Monoclinic La2InSbTe6 from first principles

This crystal was modelled from Bi2InSbTe6 (Cm; itself made from Bi2Te3 by substitution) by replacing Bi by La.

The geometry is from r2SCAN+D3(BJ) (our DFT code, 500 eV cutoff) under symmetry constraints. Single-point runs followed with the hybrid HSE06+D3(BJ) (VASP). Values from rVV10 (our DFT code) follow a separate relaxation.

Computing times, on virtual CPUs of a shared AMD EPYC server
Method | k-points | One run
r2SCAN+D3(BJ) (our DFT code) | 8×5×8 | 5 min on 2 CPUs
r2SCAN+D3(BJ) (VASP) | 8×5×8 | not given
rVV10 (our DFT code) | 8×5×8 | 3.1 min on 2 CPUs
r2SCAN (our DFT code) | 8×5×8 | 2.5 min on 2 CPUs
B3LYP (VASP) | 4×3×4 | not given
HSE06+D3(BJ) (VASP) | 4×2×4 | not given
One run is the wall time to compute the 10-atom cell from scratch, at fixed geometry with those k-points, plus any analysis of its bands, orbitals and charges, which differs between methods. Semilocal runs correct the energies, forces and stresses of HSE06+D3(BJ) (VASP) for a coarse k-mesh, and a single run's time leaves them out.

Spin-orbit coupling is left out of the properties listed below, though the crystal holds Sb and Te. The HSE06+D3(BJ) k-mesh is coarse, which can put its gap about 0.05 eV off.

Property | r2SCAN+D3(BJ) | HSE06+D3(BJ) | rVV10
Band gap (eV) | 0.70 | 0.91 | 0.35
Formation energy (eV/atom) | −0.964 | n/a | −0.783
Volume per atom (Å³) | 36.93 | n/a | 37.61
Harmonic-mean electron mass (m_e) | n/a | 0.230 | 0.384
Harmonic-mean hole mass (m_e) | 0.52 | 0.47 | n/a

In r2SCAN+D3(BJ) the gap is indirect; the valence edge is mainly Te p. The hybrid B3LYP in the program VASP disagrees on the band gap, giving 1.29 eV.

data_La2InSbTe6
_symmetry_space_group_name_H-M 'Cm'
_symmetry_Int_Tables_number 8
_cell_length_a 21.471
_cell_length_b 4.41
_cell_length_c 7.867
_cell_angle_alpha 90
_cell_angle_beta 97.49
_cell_angle_gamma 90
loop_
_atom_site_label
_atom_site_fract_x
_atom_site_fract_y
_atom_site_fract_z
In1 0.3909 0 0.8432
Sb1 0.6019 0 0.1764
Te1 0.1722 0 0.3646
Te2 0.9947 0 0.9791
Te3 0.3206 0 0.1211
Te4 0.6762 0 0.8999
Te5 0.5049 0 0.4855
Te6 0.8369 0 0.6368
La1 0.9095 0 0.3002
La2 0.0923 0 0.6933

La has 6 Te at 3.13 to 3.31 Å; In has 5 Te at 2.81 to 3.22 Å; Sb has 6 Te at 2.86 to 3.41 Å.